Relaxed structures: MnFeAs

In MnFeAs, every Mn atom was replaced by Li or Cr. Each began in the structure of MnFeAs, and the atoms and the lattice relaxed within its symmetry.

MnFeAs (P4/nmm), spin-polarized, relaxed in PBE (Quantum ESPRESSO):
{"group": "P4/nmm", "origin": 2, "cell": {"a": 3.732, "c": 5.842}, "sites": [["As", "2c", 0.25, 0.25, 0.2496], ["Fe", "2a", 0.25, 0.75, 0], ["Mn", "2c", 0.25, 0.25, 0.6744]]}

LiFeAs (P4/nmm), held on the lattice of MnFeAs, spin-polarized, relaxed in PBE (Quantum ESPRESSO):
{"group": "P4/nmm", "origin": 2, "cell": {"a": 3.731, "c": 5.843}, "sites": [["As", "2c", 0.25, 0.25, 0.2372], ["Fe", "2a", 0.25, 0.75, 0], ["Li", "2c", 0.25, 0.25, 0.6693]]}
